Relaxed structures: TiBiO3

In TiBiO3, every Ti atom was replaced by Al, Fe or Ru. Each began in the structure of TiBiO3, and the atoms and the lattice relaxed within its symmetry.

TiBiO3 (Pm-3m), spin-polarized, unstable to distortion according to a learned potential, relaxed in PBE (ABINIT):
{"group": "Pm-3m", "cell": {"a": 3.966}, "sites": [["Bi", "1a", 0, 0, 0], ["O", "3c", 0, 0.5, 0.5], ["Ti", "1b", 0.5, 0.5, 0.5]]}

TiBiO3 (Pm-3m), spin-polarized, unstable to distortion according to a learned potential, relaxed in PBEsol (our DFT code):
{"group": "Pm-3m", "cell": {"a": 3.92}, "sites": [["Bi", "1a", 0, 0, 0], ["O", "3c", 0, 0.5, 0.5], ["Ti", "1b", 0.5, 0.5, 0.5]]}

TiBiO3 (Pm-3m), spin-polarized, unstable to distortion according to a learned potential, relaxed in r2SCAN (our DFT code):
{"group": "Pm-3m", "cell": {"a": 3.939}, "sites": [["Bi", "1a", 0, 0, 0], ["O", "3c", 0, 0.5, 0.5], ["Ti", "1b", 0.5, 0.5, 0.5]]}

AlBiO3 (Pm-3m), unstable to distortion according to a learned potential, relaxed in PBE (ABINIT):
{"group": "Pm-3m", "cell": {"a": 3.792}, "sites": [["Al", "1b", 0.5, 0.5, 0.5], ["Bi", "1a", 0, 0, 0], ["O", "3c", 0, 0.5, 0.5]]}

FeBiO3 (Pm-3m), spin-polarized, unstable to distortion according to a learned potential, relaxed in PBE (ABINIT) (doubtful):
{"group": "Pm-3m", "cell": {"a": 3.87}, "sites": [["Bi", "1a", 0, 0, 0], ["Fe", "1b", 0.5, 0.5, 0.5], ["O", "3c", 0, 0.5, 0.5]]}

RuBiO3 (Pm-3m), spin-polarized, unstable to distortion according to a learned potential, relaxed in PBE (ABINIT):
{"group": "Pm-3m", "cell": {"a": 3.981}, "sites": [["Bi", "1a", 0, 0, 0], ["O", "3c", 0, 0.5, 0.5], ["Ru", "1b", 0.5, 0.5, 0.5]]}

AlBiO3 (Pm-3m), held on the lattice of TiBiO3, relaxed in PBE (ABINIT):
{"group": "Pm-3m", "cell": {"a": 3.966}, "sites": [["Al", "1b", 0.5, 0.5, 0.5], ["Bi", "1a", 0, 0, 0], ["O", "3c", 0, 0.5, 0.5]]}

AlBiO3 (Pm-3m), held on the lattice of TiBiO3, relaxed in PBEsol (our DFT code):
{"group": "Pm-3m", "cell": {"a": 3.92}, "sites": [["Al", "1b", 0.5, 0.5, 0.5], ["Bi", "1a", 0, 0, 0], ["O", "3c", 0, 0.5, 0.5]]}
